Relaxed structures: MgMnSn4

In MgMnSn4, one Mn atom in 4 was replaced by Fe or Cu. All runs used one cell of 24 atoms, in which the atoms and the lattice relaxed.

MgMnSn4 (Fmmm), spin-polarized, relaxed in PBEsol:
{"group": "Fmmm", "cell": {"a": 9.496, "b": 9.501, "c": 11.37}, "sites": [["Mg", "8e", 0.25, 0.25, 0], ["Mn", "8f", 0.25, 0.25, 0.25], ["Sn", "16m", 0, 0.1581, 0.1416], ["Sn", "16n", 0.1582, 0, 0.3582]]}

Fe substituting for Mn in MgMnSn4 (Fmmm), 1 in 4, spin-polarized, relaxed in PBEsol:
{"group": "C222", "cell": {"a": 9.468, "b": 11.253, "c": 9.473}, "sites": [["Fe", "2b", 0, 0.5, 0], ["Mg", "4g", 0, 0.2517, 0], ["Mg", "4h", 0, 0.2499, 0.5], ["Mn", "2a", 0, 0, 0], ["Mn", "2c", 0, 0.5, 0.5], ["Mn", "2d", 0, 0, 0.5], ["Sn", "8l", 0.0917, 0.1082, 0.7508], ["Sn", "8l", 0.092, 0.3922, 0.7506], ["Sn", "8l", 0.2496, 0.3923, 0.4077], ["Sn", "8l", 0.2499, 0.3922, 0.0918]]}

Fe substituting for Mn in MgMnSn4 (Fmmm), 1 in 4, spin-polarized, relaxed in r2SCAN:
{"group": "C222", "cell": {"a": 9.706, "b": 11.725, "c": 9.662}, "sites": [["Fe", "2b", 0, 0.5, 0], ["Mg", "4g", 0, 0.2521, 0], ["Mg", "4h", 0, 0.2504, 0.5], ["Mn", "2a", 0, 0, 0], ["Mn", "2c", 0, 0.5, 0.5], ["Mn", "2d", 0, 0, 0.5], ["Sn", "8l", 0.0921, 0.3898, 0.7528], ["Sn", "8l", 0.0936, 0.111, 0.7515], ["Sn", "8l", 0.2478, 0.3895, 0.0909], ["Sn", "8l", 0.2499, 0.3893, 0.4066]]}

Cu substituting for Mn in MgMnSn4 (Fmmm), 1 in 4, spin-polarized, relaxed in PBEsol:
{"group": "C222", "cell": {"a": 9.503, "b": 11.421, "c": 9.471}, "sites": [["Cu", "2b", 0, 0.5, 0], ["Mg", "4g", 0, 0.2543, 0], ["Mg", "4h", 0, 0.248, 0.5], ["Mn", "2a", 0, 0, 0], ["Mn", "2c", 0, 0.5, 0.5], ["Mn", "2d", 0, 0, 0.5], ["Sn", "8l", 0.0906, 0.1081, 0.7498], ["Sn", "8l", 0.095, 0.3902, 0.7426], ["Sn", "8l", 0.2431, 0.1101, 0.0936], ["Sn", "8l", 0.2493, 0.3915, 0.4096]]}

Cu substituting for Mn in MgMnSn4 (Fmmm), 1 in 4, spin-polarized, relaxed in r2SCAN (doubtful):
{"group": "C222", "cell": {"a": 9.719, "b": 11.831, "c": 9.687}, "sites": [["Cu", "2b", 0, 0.5, 0], ["Mg", "4g", 0, 0.2546, 0], ["Mg", "4h", 0, 0.2498, 0.5], ["Mn", "2a", 0, 0, 0], ["Mn", "2c", 0, 0.5, 0.5], ["Mn", "2d", 0, 0, 0.5], ["Sn", "8l", 0.0914, 0.1117, 0.7521], ["Sn", "8l", 0.0948, 0.3902, 0.7494], ["Sn", "8l", 0.2483, 0.1109, 0.0922], ["Sn", "8l", 0.2496, 0.3892, 0.4076]]}
